Au2GeSb (R-3m)

The starting structure is a calculated one from the Alexandria database (agm001925128).

How was it computed?
Structure relaxed by r2SCAN in our DFT code. Relaxed separately: the hybrid HSE06 (our DFT code).

Computing times, on virtual CPUs of a shared AMD EPYC server
Method | k-points | One run
r2SCAN (our DFT code) | 12×12×12 | 83 s on 1 CPU
r2SCAN (VASP) | 12×12×12 | not given
r2SCAN+SOC (our DFT code) | 12×12×12 | 89 s on 2 CPUs
MS-B86bl (VASP) | 12×12×12 | not given
HSE06 (our DFT code) | 10×10×10 | 38 s on 8 CPUs
One run is the wall time to compute the 4-atom cell from scratch, at fixed geometry with those k-points, plus any analysis of its bands, orbitals and charges, which differs between methods.

The plasma energy is the unscreened one, from the bands' slopes on the Fermi surface, which was sampled on a fine grid of its own, and not on the k-mesh. It is not the plasmon's energy, which is shifted by transitions between bands. Among metals that have been measured, Drude fits to optical data mostly come within 10% of such values for simple and noble metals. They are up to about 40% lower for transition metals and their compounds, and lower still for strongly correlated ones. The mean over directions is a root mean square. Spin-orbit coupling can matter with Au: in tests on metals with 5d elements, it lowered the plasma energy by 5% typically and 17% at most. The product ρλ of resistivity and mean free path follows from the Fermi surface alone, which was sampled on a fine grid of its own, and not on the k-mesh. It assumes one mean free path λ for all electrons, and gives neither ρ nor λ by itself. The smaller it is, the less resistivity a thin film's or wire's surfaces add. As a guide to real films it is rough: among metals that have been measured, fits to resistivity against thickness match it for some, and are larger for most, at times tenfold. The mean over directions is a harmonic one. Spin-orbit coupling can matter with Au: in tests on W and Pt, it raised ρλ by 10 to 25%. HSE06 tends to make a metal's bands too wide and its moments too large, so a GGA is often nearer to measurement.

What does the calculation predict?
Property | Method and value
Formation energy (eV/atom) | r2SCAN gives 0.070, HSE06 gives 0.108
Volume per atom (Å³) | r2SCAN gives 21.12, HSE06 gives 21.09
Drude plasma energy (mean over directions), in eV | r2SCAN gives 9.04
Resistivity times mean free path, ρλ (mean over directions), in 10⁻¹⁶ Ω m² | r2SCAN gives 8.03

It has no band gap in r2SCAN. It has none in HSE06 either. Local-orbital WC in the program SIESTA has no result, as it relaxes the parent to another structure.

What is known of its stability?
At 0 K, the machine-learned potential PET-OMAD-S finds almost no stiffness against one strain. In r2SCAN it is unstable against its elements.

Where are the atoms?
The crystal is trigonal (R-3m). Its primitive cell in JSON:
{"lattice_angstrom": [[-3.9652, 0.0, 0.0], [1.9826, -3.434, 0.0], [1.9826, 1.1447, 6.2041]], "species": ["Ge", "Sb", "Au", "Au"], "fractional": [[0.0, 0.0, 0.0], [0.0, 0.5, 0.5], [0.5176, 0.2588, 0.7763], [0.4824, 0.7412, 0.2237]]}